Relaxed structures: Mg2Cd3Te5

Films of Mg2Cd3Te5 with (11-20) faces were cut to different thicknesses. Each has the bulk's composition, and bare surfaces. Indices refer to the conventional cell of the ordered crystal (R3m). On the cubic axes of the simpler crystal in which Mg and Cd aren't told apart, (11-20) is of the type {110}. The in-plane lattice was held at the bulk's, and all atoms relaxed.

Mg2Cd3Te5 (R3m), relaxed in PBEsol (VASP):
{"group": "R3m", "cell": {"a": 4.582, "c": 55.908}, "sites": [["Cd", "3a", 0, 0, 0.0001], ["Cd", "3a", 0, 0, 0.2003], ["Cd", "3a", 0, 0, 0.7998], ["Mg", "3a", 0, 0, 0.3995], ["Mg", "3a", 0, 0, 0.5998], ["Te", "3a", 0, 0, 0.0505], ["Te", "3a", 0, 0, 0.2507], ["Te", "3a", 0, 0, 0.4495], ["Te", "3a", 0, 0, 0.6497], ["Te", "3a", 0, 0, 0.8501]]}

The (11-20) surface of Mg2Cd3Te5 (R3m), 4.6 Å film, relaxed in PBEsol (VASP):
20
Lattice="18.8228 0 0 -1.1155 7.858 0 0 0 15.2911" pbc="T T F"
Te 17.517 1.393 6.239
Te 9.791 2.926 6.231
Te 5.319 7.706 6.238
Te 2.058 4.482 6.26
Te 13.14 6.037 6.258
Cd 7.341 2.244 7.317
Cd -0.395 3.78 7.328
Cd 10.683 5.317 7.312
Mg 15.147 0.533 7.354
Mg 2.951 6.838 7.35
Mg 3.509 2.909 7.941
Mg 14.59 4.462 7.937
Cd 11.241 1.388 7.979
Cd 6.783 6.173 7.974
Cd -0.952 7.709 7.964
Te 2.616 0.553 9.031
Te 13.698 2.108 9.033
Te 5.877 3.777 9.053
Te 16.959 5.322 9.052
Te 9.233 6.855 9.06

The (11-20) surface of Mg2Cd3Te5 (R3m), 6.9 Å film, relaxed in PBEsol (VASP):
30
Lattice="18.8228 0 0 -1.1155 7.858 0 0 0 17.5822" pbc="T T F"
Te 17.709 1.17 6.296
Te 9.982 2.749 6.298
Te 2.243 4.332 6.34
Te 13.3 5.904 6.342
Te 5.501 7.458 6.293
Mg 15.113 0.614 6.962
Cd 7.383 2.153 6.99
Cd -0.355 3.724 7.001
Cd 10.695 5.315 7.014
Mg 2.906 6.909 6.964
Cd 18.593 0.215 8.791
Te 2.616 0.558 8.791
Cd 10.877 1.794 8.791
Te 13.719 2.13 8.791
Mg 3.132 3.332 8.791
Te 5.925 3.689 8.791
Mg 14.197 4.911 8.791
Te 16.991 5.263 8.791
Cd 6.377 6.505 8.791
Te 9.215 6.854 8.791
Mg 15.113 0.614 10.62
Cd 7.383 2.153 10.592
Cd -0.355 3.724 10.581
Cd 10.695 5.315 10.568
Mg 2.906 6.909 10.618
Te 2.243 4.332 11.242
Te 13.3 5.904 11.24
Te 17.709 1.17 11.286
Te 9.982 2.749 11.284
Te 5.501 7.458 11.29

The (11-20) surface of Mg2Cd3Te5 (R3m), 9.2 Å film, relaxed in PBEsol (VASP):
40
Lattice="18.8228 0 0 -1.1155 7.858 0 0 0 19.8734" pbc="T T F"
Te 17.699 1.19 6.249
Te 9.954 2.768 6.244
Te 5.494 7.484 6.236
Te 2.215 4.345 6.278
Te 13.294 5.92 6.277
Cd 7.418 2.115 7.124
Cd -0.323 3.682 7.127
Cd 10.753 5.262 7.125
Mg 15.197 0.532 7.166
Mg 2.996 6.82 7.159
Cd 18.713 0.118 8.607
Cd 10.961 1.699 8.608
Mg 3.189 3.247 8.606
Mg 14.263 4.823 8.608
Cd 6.506 6.404 8.589
Te 2.682 0.507 8.926
Te 13.759 2.082 8.924
Te 5.953 3.642 8.906
Te 17.027 5.214 8.901
Te 9.29 6.795 8.9
Te 2.124 4.436 10.947
Te 13.201 6.011 10.95
Te 17.585 1.285 10.973
Te 9.848 2.866 10.974
Te 5.396 7.57 10.967
Mg 14.821 0.894 11.266
Cd 7.064 2.475 11.284
Cd 18.155 4.047 11.266
Cd 10.403 5.628 11.265
Mg 2.631 7.176 11.267
Cd 11.311 1.333 12.748
Mg 3.554 2.891 12.715
Mg 14.639 4.461 12.708
Cd 6.86 6.044 12.75
Cd -0.88 7.611 12.746
Te 2.773 0.416 13.595
Te 13.852 1.991 13.596
Te 6.052 3.555 13.638
Te 17.141 5.119 13.624
Te 9.396 6.697 13.63
